Relaxed structures: ZrAuIn

Films of ZrAuIn with (10-10) faces were cut to different thicknesses. Each has the bulk's composition, and bare surfaces. Indices refer to the conventional cell of the ordered crystal (P-62m). The in-plane lattice was held at the bulk's, and all atoms relaxed.

ZrAuIn (P-62m), relaxed in PBEsol:
{"group": "P-62m", "cell": {"a": 7.181, "c": 4.065}, "sites": [["Au", "1a", 0, 0, 0], ["Au", "2d", "1/3", "2/3", 0.5], ["In", "3g", 0, 0.2595, 0.5], ["Zr", "3f", 0, 0.5909, 0]]}

The (10-10) surface of ZrAuIn (P-62m), 6.2 Å film, relaxed in r2SCAN:
9
Lattice="4.1414 0 0 0 7.1988 0 0 0 18.0883" pbc="T T F"
Zr 0 5.187 6.853
In 2.071 2.754 6.967
Au 2.071 0.023 7.102
Zr 0 0.657 9.044
Au 0 3.359 9.044
In 2.071 5.253 9.044
Au 2.071 0.023 10.987
In 2.071 2.754 11.121
Zr 0 5.187 11.235

The (10-10) surface of ZrAuIn (P-62m), 6.2 Å film, relaxed in PBEsol:
9
Lattice="4.0655 0 0 0 7.181 0 0 0 18.0883" pbc="T T F"
Zr 0 5.181 6.872
In 2.033 2.753 6.982
Au 2.033 0.029 7.079
Zr 0 0.622 9.044
Au 0 3.33 9.044
In 2.033 5.256 9.044
Au 2.033 0.029 11.009
In 2.033 2.753 11.106
Zr 0 5.181 11.216

The (10-10) surface of ZrAuIn (P-62m), 12.4 Å film, relaxed in r2SCAN:
18
Lattice="4.1414 0 0 0 7.1988 0 0 0 24.3072" pbc="T T F"
Zr 0 5.257 6.809
Au 2.071 0.059 7.036
In 2.071 2.808 6.998
Zr 0 0.614 9.031
Au 0 3.468 9.023
In 2.071 5.363 9.1
In 2.071 2.634 10.648
Au 2.071 7.162 11.098
Zr 0 5.029 11.615
Zr 0 1.429 12.692
Au 2.071 3.563 13.21
In 2.071 6.233 13.659
In 2.071 1.764 15.207
Zr 0 4.214 15.276
Au 0 7.068 15.284
Au 2.071 3.658 17.271
In 2.071 6.408 17.309
Zr 0 1.658 17.498

The (10-10) surface of ZrAuIn (P-62m), 12.4 Å film, relaxed in PBEsol:
18
Lattice="4.0655 0 0 0 7.181 0 0 0 24.3072" pbc="T T F"
Zr 0 5.25 6.83
Au 2.033 0.063 7.048
In 2.033 2.802 7.016
Zr 0 0.619 9.042
Au 0 3.464 9.025
In 2.033 5.363 9.112
In 2.033 2.612 10.65
Au 2.033 7.138 11.115
Zr 0 5.005 11.606
Zr 0 1.414 12.701
Au 2.033 3.547 13.193
In 2.033 6.202 13.657
In 2.033 1.772 15.195
Zr 0 4.21 15.265
Au 0 7.054 15.282
Au 2.033 3.653 17.259
In 2.033 6.393 17.291
Zr 0 1.659 17.477

The (10-10) surface of ZrAuIn (P-62m), 18.7 Å film, relaxed in r2SCAN:
27
Lattice="4.1414 0 0 0 7.1988 0 0 0 30.5261" pbc="T T F"
Zr 0 5.276 6.791
Au 2.071 0.069 7.027
In 2.071 2.818 6.977
Zr 0 0.632 9.025
Au 0 3.485 9.001
In 2.071 5.381 9.09
In 2.071 2.639 10.623
Au 2.071 7.172 11.102
Zr 0 5.018 11.573
Zr 0 1.471 12.677
Au 2.071 3.575 13.186
In 2.071 6.247 13.648
In 2.071 1.833 15.263
Zr 0 4.212 15.263
Au 0 7.171 15.263
In 2.071 6.247 16.879
Au 2.071 3.575 17.34
Zr 0 1.471 17.849
Zr 0 5.018 18.953
Au 2.071 7.172 19.424
In 2.071 2.639 19.903
In 2.071 5.381 21.436
Zr 0 0.632 21.501
Au 0 3.485 21.525
Au 2.071 0.069 23.499
In 2.071 2.818 23.549
Zr 0 5.276 23.735

The (10-10) surface of ZrAuIn (P-62m), 18.7 Å film, relaxed in PBEsol:
27
Lattice="4.0655 0 0 0 7.181 0 0 0 30.5261" pbc="T T F"
Zr 0 5.272 6.818
Au 2.033 0.078 7.047
In 2.033 2.816 7.001
Zr 0 0.642 9.039
Au 0 3.482 9.011
In 2.033 5.384 9.108
In 2.033 2.621 10.637
Au 2.033 7.148 11.125
Zr 0 5.001 11.573
Zr 0 1.454 12.692
Au 2.033 3.557 13.186
In 2.033 6.215 13.653
In 2.033 1.833 15.263
Zr 0 4.209 15.263
Au 0 7.152 15.263
In 2.033 6.215 16.873
Au 2.033 3.557 17.34
Zr 0 1.454 17.834
Zr 0 5.001 18.953
Au 2.033 7.148 19.401
In 2.033 2.621 19.889
In 2.033 5.384 21.419
Zr 0 0.642 21.487
Au 0 3.482 21.515
Au 2.033 0.078 23.479
In 2.033 2.816 23.525
Zr 0 5.272 23.708
